Relaxed structures: Ga3N2P

Films of Ga3N2P with (11-20) faces were cut to different thicknesses. Each has the bulk's composition, and bare surfaces. Indices refer to the conventional cell of the ordered crystal (P3m1). The in-plane lattice was held at the bulk's, and all atoms relaxed.

Ga3N2P (P3m1), relaxed in r2SCAN+D3(BJ)-ATM:
{"group": "P3m1", "cell": {"a": 3.385, "c": 8.434}, "sites": [["Ga", "1a", 0, 0, 0.6349], ["Ga", "1b", "1/3", "2/3", 0.0364], ["Ga", "1c", "2/3", "1/3", 0.3346], ["N", "1b", "1/3", "2/3", 0.2668], ["N", "1c", "2/3", "1/3", 0.5655], ["P", "1a", 0, 0, 0.9119]]}

The (11-20) surface of Ga3N2P (P3m1), 5.1 Å film, relaxed in r2SCAN:
18
Lattice="8.4514 0 0 0 5.8816 0 0 0 16.3834" pbc="T T F"
P 0.689 5.019 5.981
Ga 8.112 3.067 6.541
N 3.74 0.849 6.643
N 6.27 2.824 6.626
Ga 5.567 1.104 6.812
Ga 2.901 5.063 6.769
P 0.784 1.896 8.192
Ga 3.097 1.925 8.192
N 3.644 3.859 8.192
Ga 5.635 3.873 8.192
N 6.357 5.739 8.192
Ga 8.325 5.675 8.192
Ga 5.567 1.104 9.571
Ga 2.901 5.063 9.614
N 3.74 0.849 9.74
N 6.27 2.824 9.757
Ga 8.112 3.067 9.842
P 0.689 5.019 10.402

The (11-20) surface of Ga3N2P (P3m1), 5.1 Å film, relaxed in PBEsol:
18
Lattice="8.4756 0 0 0 5.8615 0 0 0 16.3834" pbc="T T F"
P 0.689 5.014 5.982
Ga 8.138 3.056 6.55
N 3.751 0.852 6.629
N 6.288 2.821 6.615
Ga 5.582 1.101 6.817
Ga 2.902 5.047 6.778
P 0.794 1.878 8.192
Ga 3.112 1.912 8.192
N 3.657 3.839 8.192
Ga 5.653 3.855 8.192
Ga 8.348 5.636 8.192
N 6.377 5.715 8.192
Ga 5.582 1.101 9.566
Ga 2.902 5.047 9.606
N 3.751 0.852 9.754
N 6.288 2.821 9.768
Ga 8.138 3.056 9.834
P 0.689 5.014 10.401

The (11-20) surface of Ga3N2P (P3m1), 5.1 Å film, relaxed in r2SCAN+D3(BJ)-ATM:
18
Lattice="8.4409 0 0 0 5.8584 0 0 0 16.3834" pbc="T T F"
P 0.688 5.004 5.981
Ga 8.103 3.055 6.54
N 3.735 0.846 6.642
N 6.261 2.816 6.624
Ga 5.561 1.097 6.811
Ga 2.896 5.039 6.769
P 0.784 1.891 8.192
Ga 3.094 1.915 8.192
N 3.639 3.842 8.192
Ga 5.628 3.857 8.192
N 6.351 5.716 8.192
Ga 8.316 5.65 8.192
Ga 5.561 1.097 9.572
Ga 2.896 5.039 9.614
N 3.735 0.846 9.742
N 6.261 2.816 9.759
Ga 8.103 3.055 9.843
P 0.688 5.004 10.403

The (11-20) surface of Ga3N2P (P3m1), 6.8 Å film, relaxed in r2SCAN:
24
Lattice="8.4514 0 0 0 5.8816 0 0 0 18.0751" pbc="T T F"
P 0.712 5.012 5.856
Ga 8.128 3.111 6.551
N 6.291 2.81 6.691
N 3.71 0.865 6.761
Ga 5.534 1.119 6.938
Ga 2.856 5.078 6.878
Ga 8.257 5.734 7.962
Ga 5.649 3.891 8.139
P 0.749 1.918 8.167
Ga 3.066 1.981 8.174
N 3.672 3.888 8.189
N 6.311 5.764 8.196
N 3.672 0.947 9.886
Ga 5.649 0.951 9.936
N 6.311 2.823 9.88
P 0.749 4.859 9.908
Ga 3.066 4.922 9.901
Ga 8.257 2.793 10.113
Ga 5.534 4.06 11.137
Ga 2.856 2.137 11.198
N 3.71 3.806 11.314
N 6.291 5.75 11.384
Ga 8.128 0.171 11.525
P 0.712 2.071 12.219

The (11-20) surface of Ga3N2P (P3m1), 6.8 Å film, relaxed in PBEsol:
24
Lattice="8.4756 0 0 0 5.8615 0 0 0 18.0751" pbc="T T F"
P 0.714 5.005 5.853
Ga 8.155 3.102 6.563
N 6.311 2.805 6.683
N 3.717 0.868 6.751
Ga 5.545 1.118 6.944
Ga 2.852 5.063 6.891
Ga 8.276 5.706 7.959
Ga 5.668 3.873 8.143
P 0.758 1.906 8.177
Ga 3.079 1.97 8.181
N 3.687 3.871 8.19
N 6.33 5.743 8.199
N 3.687 0.94 9.885
Ga 5.668 0.943 9.932
N 6.33 2.812 9.876
P 0.758 4.837 9.898
Ga 3.079 4.901 9.894
Ga 8.276 2.775 10.116
Ga 5.545 4.048 11.131
Ga 2.852 2.132 11.184
N 3.717 3.799 11.324
N 6.311 5.736 11.392
Ga 8.155 0.171 11.513
P 0.714 2.074 12.222

The (11-20) surface of Ga3N2P (P3m1), 6.8 Å film, relaxed in r2SCAN+D3(BJ)-ATM:
24
Lattice="8.4409 0 0 0 5.8584 0 0 0 18.0751" pbc="T T F"
P 0.711 4.996 5.857
Ga 8.118 3.099 6.551
N 6.283 2.802 6.689
N 3.704 0.862 6.759
Ga 5.526 1.114 6.937
Ga 2.85 5.055 6.879
Ga 8.246 5.71 7.963
Ga 5.643 3.874 8.143
P 0.75 1.912 8.17
Ga 3.063 1.971 8.177
N 3.668 3.872 8.192
N 6.303 5.742 8.199
N 3.668 0.943 9.883
Ga 5.643 0.945 9.932
N 6.303 2.813 9.876
P 0.75 4.841 9.905
Ga 3.063 4.9 9.898
Ga 8.246 2.781 10.112
Ga 5.526 4.043 11.138
Ga 2.85 2.126 11.196
N 3.704 3.791 11.316
N 6.283 5.731 11.386
Ga 8.118 0.17 11.524
P 0.711 2.067 12.218

The (11-20) surface of Ga3N2P (P3m1), 8.5 Å film, relaxed in r2SCAN:
30
Lattice="8.4514 0 0 0 5.8816 0 0 0 19.7668" pbc="T T F"
P 0.707 5.045 5.834
Ga 8.083 3.148 6.466
N 6.258 2.837 6.71
N 3.704 0.856 6.785
Ga 2.845 5.074 6.898
Ga 5.518 1.137 6.951
P 0.751 1.943 8.027
Ga 8.27 5.762 7.954
Ga 5.64 3.885 8.219
N 6.321 5.776 8.235
Ga 3.071 1.954 8.251
N 3.661 3.884 8.252
Ga 5.704 0.919 9.883
N 3.719 0.956 9.883
Ga 8.185 2.842 9.883
N 6.228 2.881 9.883
P 0.746 4.887 9.883
Ga 3.097 4.901 9.883
Ga 3.071 1.954 11.516
N 3.661 3.884 11.515
Ga 5.64 3.885 11.548
N 6.321 5.776 11.531
P 0.751 1.943 11.739
Ga 8.27 5.762 11.813
Ga 5.518 1.137 12.815
Ga 2.845 5.074 12.869
N 3.704 0.856 12.982
N 6.258 2.837 13.056
Ga 8.083 3.148 13.301
P 0.707 5.045 13.933

The (11-20) surface of Ga3N2P (P3m1), 8.5 Å film, relaxed in PBEsol:
30
Lattice="8.4756 0 0 0 5.8615 0 0 0 19.7668" pbc="T T F"
P 0.708 5.044 5.836
Ga 8.109 3.141 6.473
N 6.276 2.83 6.703
N 3.711 0.859 6.777
Ga 2.839 5.06 6.913
Ga 5.531 1.133 6.96
P 0.76 1.935 8.032
Ga 8.291 5.733 7.957
Ga 5.657 3.868 8.219
N 6.341 5.751 8.238
Ga 3.083 1.945 8.256
N 3.674 3.866 8.253
N 3.735 0.948 9.883
Ga 5.723 0.913 9.883
Ga 8.202 2.829 9.883
N 6.245 2.869 9.883
P 0.757 4.87 9.883
Ga 3.111 4.882 9.883
Ga 3.083 1.945 11.511
N 3.674 3.866 11.514
Ga 5.657 3.868 11.548
N 6.341 5.751 11.529
P 0.76 1.935 11.735
Ga 8.291 5.733 11.81
Ga 5.531 1.133 12.807
Ga 2.839 5.06 12.854
N 3.711 0.859 12.99
N 6.276 2.83 13.064
Ga 8.109 3.141 13.294
P 0.708 5.044 13.931

The (11-20) surface of Ga3N2P (P3m1), 8.5 Å film, relaxed in r2SCAN+D3(BJ)-ATM:
30
Lattice="8.4409 0 0 0 5.8584 0 0 0 19.7668" pbc="T T F"
P 0.706 5.03 5.837
Ga 8.074 3.136 6.468
N 6.25 2.828 6.711
N 3.698 0.853 6.786
Ga 2.839 5.051 6.901
Ga 5.511 1.131 6.953
P 0.752 1.938 8.032
Ga 8.26 5.738 7.957
Ga 5.633 3.87 8.222
N 6.314 5.753 8.239
Ga 3.067 1.945 8.255
N 3.656 3.867 8.255
Ga 5.698 0.914 9.883
N 3.716 0.95 9.883
Ga 8.173 2.83 9.883
N 6.22 2.869 9.883
P 0.747 4.869 9.883
Ga 3.093 4.881 9.883
Ga 3.067 1.945 11.512
N 3.656 3.867 11.512
Ga 5.633 3.87 11.545
N 6.314 5.753 11.528
P 0.752 1.938 11.735
Ga 8.26 5.738 11.809
Ga 5.511 1.131 12.813
Ga 2.839 5.051 12.866
N 3.698 0.853 12.981
N 6.25 2.828 13.056
Ga 8.074 3.136 13.299
P 0.706 5.03 13.93

The (11-20) surface of Ga3N2P (P3m1), 10.2 Å film, relaxed in r2SCAN:
36
Lattice="8.4514 0 0 0 5.8816 0 0 0 21.4585" pbc="T T F"
P 0.714 5.044 5.781
Ga 8.073 3.168 6.452
N 6.251 2.846 6.737
N 3.69 0.858 6.834
Ga 2.829 5.073 6.925
Ga 5.504 1.148 6.984
Ga 8.251 5.778 7.879
P 0.742 1.949 8
Ga 5.629 3.903 8.233
Ga 3.053 1.965 8.281
N 3.654 3.888 8.28
N 6.314 5.787 8.252
P 0.751 4.894 9.771
Ga 5.687 0.925 9.938
N 3.711 0.957 9.936
N 6.247 2.877 9.909
Ga 8.202 2.862 9.857
Ga 3.099 4.896 9.941
Ga 3.099 1.955 11.517
N 3.711 3.897 11.522
Ga 5.687 3.866 11.52
N 6.247 5.818 11.55
Ga 8.202 5.802 11.601
P 0.751 1.953 11.687
N 3.654 0.947 13.179
Ga 5.629 0.962 13.225
N 6.314 2.846 13.207
Ga 3.053 4.906 13.177
P 0.742 4.89 13.458
Ga 8.251 2.837 13.579
Ga 2.829 2.132 14.533
Ga 5.504 4.089 14.475
N 3.69 3.799 14.624
N 6.251 5.787 14.721
Ga 8.073 0.227 15.006
P 0.714 2.103 15.677

The (11-20) surface of Ga3N2P (P3m1), 10.2 Å film, relaxed in PBEsol:
36
Lattice="8.4756 0 0 0 5.8615 0 0 0 21.4585" pbc="T T F"
P 0.717 5.039 5.781
Ga 8.098 3.16 6.462
N 6.269 2.84 6.732
N 3.695 0.862 6.828
Ga 2.823 5.058 6.943
Ga 5.514 1.146 6.993
Ga 8.27 5.75 7.878
P 0.75 1.94 8.008
Ga 5.646 3.887 8.236
Ga 3.064 1.956 8.29
N 3.667 3.871 8.283
N 6.333 5.764 8.255
P 0.762 4.88 9.769
N 3.726 0.95 9.937
Ga 5.705 0.92 9.936
Ga 8.221 2.85 9.86
N 6.265 2.866 9.909
Ga 3.113 4.878 9.942
Ga 3.113 1.947 11.516
N 3.726 3.88 11.522
Ga 5.705 3.851 11.522
N 6.265 5.796 11.55
Ga 8.221 5.78 11.599
P 0.762 1.949 11.689
N 3.667 0.94 13.176
Ga 5.646 0.956 13.223
N 6.333 2.833 13.203
Ga 3.064 4.887 13.168
P 0.75 4.871 13.45
Ga 8.27 2.82 13.58
Ga 2.823 2.127 14.516
Ga 5.514 4.077 14.465
N 3.695 3.793 14.63
N 6.269 5.771 14.726
Ga 8.098 0.23 14.996
P 0.717 2.108 15.677

The (11-20) surface of Ga3N2P (P3m1), 10.2 Å film, relaxed in r2SCAN+D3(BJ)-ATM:
36
Lattice="8.4409 0 0 0 5.8584 0 0 0 21.4585" pbc="T T F"
P 0.713 5.028 5.786
Ga 8.064 3.155 6.457
N 6.243 2.837 6.74
N 3.684 0.855 6.837
Ga 2.823 5.05 6.93
Ga 5.496 1.143 6.988
Ga 8.241 5.754 7.885
P 0.742 1.943 8.007
Ga 5.622 3.887 8.239
Ga 3.049 1.956 8.288
N 3.65 3.872 8.285
N 6.306 5.764 8.258
P 0.753 4.876 9.773
Ga 5.68 0.921 9.939
N 3.707 0.952 9.938
Ga 8.191 2.85 9.86
N 6.239 2.865 9.91
Ga 3.095 4.876 9.943
Ga 3.095 1.947 11.515
N 3.707 3.881 11.521
Ga 5.68 3.85 11.52
N 6.239 5.795 11.549
Ga 8.191 5.779 11.599
P 0.753 1.947 11.685
N 3.65 0.942 13.173
Ga 5.622 0.958 13.22
N 6.306 2.835 13.2
Ga 3.049 4.885 13.171
P 0.742 4.872 13.451
Ga 8.241 2.824 13.574
Ga 2.823 2.12 14.528
Ga 5.496 4.072 14.471
N 3.684 3.785 14.621
N 6.243 5.767 14.719
Ga 8.064 0.226 15.001
P 0.713 2.099 15.673
